Computed properties of K2Zn3P2Br2 (Ima2)

The starting structure is that of K2Zn3Se4 (Ibam), with Se replaced by equal parts of P and Br in one ordered arrangement.

The geometry is from PBE (VASP, 450 eV cutoff) under symmetry constraints. Single-point runs followed with the hybrid HSE06@PBE (GPAW). Values from the machine-learned potential PET-MAD-S 1.6 follow a separate relaxation.

Computing times, on virtual CPUs of a shared server
Method | k-points | One run
PBE (VASP) | 4×4×4 | not given
HSE06@PBE (GPAW) | 2×2×2 | 5.8 min on 6 CPUs
PET-MAD-S 1.6 | n/a | under 1 s on 1 CPU
One run is the wall time to compute the 18-atom cell from scratch, at fixed geometry with those k-points, plus any analysis of its bands, orbitals and charges, which differs between methods.

The HSE06@PBE k-mesh misses a band edge, which was reached by a step of 0.10 eV along the PBE bands. The formation energy's elemental references include the Br2 molecule and orthorhombic P. In PBE, the valence edge lies off the points of symmetry and was only roughly located, which at times puts the hole mass 10% or more off.

data_K2Zn3P2Br2
_symmetry_space_group_name_H-M 'Ima2'
_symmetry_Int_Tables_number 46
_cell_length_a 14.222
_cell_length_b 11.636
_cell_length_c 6.239
_cell_angle_alpha 90
_cell_angle_beta 90
_cell_angle_gamma 90
loop_
_atom_site_label
_atom_site_fract_x
_atom_site_fract_y
_atom_site_fract_z
P1 0.1104 0.1351 0.0288
K1 0.75 0.1233 0.0158
K2 0.25 0.3812 0.0103
Zn1 0 0 0.0466
Zn2 0.0363 0.2684 0.2506
Br1 0.1113 0.6379 0.0592

Property | Method and value
Band gap (eV) | PBE gives 2.16, HSE06@PBE gives 2.95
Formation energy (eV/atom) | PBE gives −0.741, PET-MAD-S 1.6 gives −0.896
Volume per atom (Å³) | PBE gives 28.68, PET-MAD-S 1.6 gives 27.05
Harmonic-mean electron mass (m_e) | PBE gives 0.280
Harmonic-mean hole mass (m_e) | PBE gives 1.17

In PBE the gap is indirect.

At 0 K, PET-MAD-S 1.6 finds it unstable against strain.